Relaxed structures: Ba2PCl

Films of Ba2PCl with (11-20) faces were cut to different thicknesses. Each has the bulk's composition, and bare surfaces. The in-plane lattice was held at the bulk's, and all atoms relaxed.

The (11-20) surface of Ba2PCl (R-3m), 4.6 Å film, relaxed in PBEsol (VASP):
8
Lattice="7.9029 -0.0008 0 -2.6621 7.4864 0 0 0 15.2936" pbc="T T F"
Ba 1.469 1.755 6.646
Ba 3.771 5.731 6.646
Cl -1.331 3.743 6.69
P 3.951 0 6.838
P 2.62 3.743 8.456
Cl 0 0 8.604
Ba 5.102 1.988 8.647
Ba 0.138 5.498 8.647

The (11-20) surface of Ba2PCl (R-3m), 6.9 Å film, relaxed in PBEsol (VASP):
12
Lattice="7.9029 -0.0008 0 -2.6621 7.4864 0 0 0 17.5871" pbc="T T F"
P 3.951 0 6.603
Ba 1.57 1.812 6.62
Ba 3.671 5.674 6.62
Cl -1.331 3.743 6.704
Cl 0 0 8.794
Ba 5.165 1.853 8.794
P 2.62 3.743 8.794
Ba 0.076 5.632 8.794
Cl -1.331 3.743 10.883
P 3.951 0 10.984
Ba 1.57 1.812 10.967
Ba 3.671 5.674 10.967

The (11-20) surface of Ba2PCl (R-3m), 9.2 Å film, relaxed in PBEsol (VASP):
16
Lattice="7.9029 -0.0008 0 -2.6621 7.4864 0 0 0 19.8807" pbc="T T F"
Ba 1.521 1.816 6.612
Ba 3.72 5.67 6.612
P 3.951 0 6.678
Cl -1.331 3.743 6.819
Cl 0 0 8.634
P 2.62 3.743 8.639
Ba 5.109 1.837 8.76
Ba 0.132 5.649 8.76
Ba 1.463 1.906 11.121
Ba 3.778 5.58 11.121
P 3.951 0 11.241
Cl -1.331 3.743 11.247
Cl 0 0 13.062
P 2.62 3.743 13.203
Ba 5.051 1.927 13.269
Ba 0.19 5.559 13.269
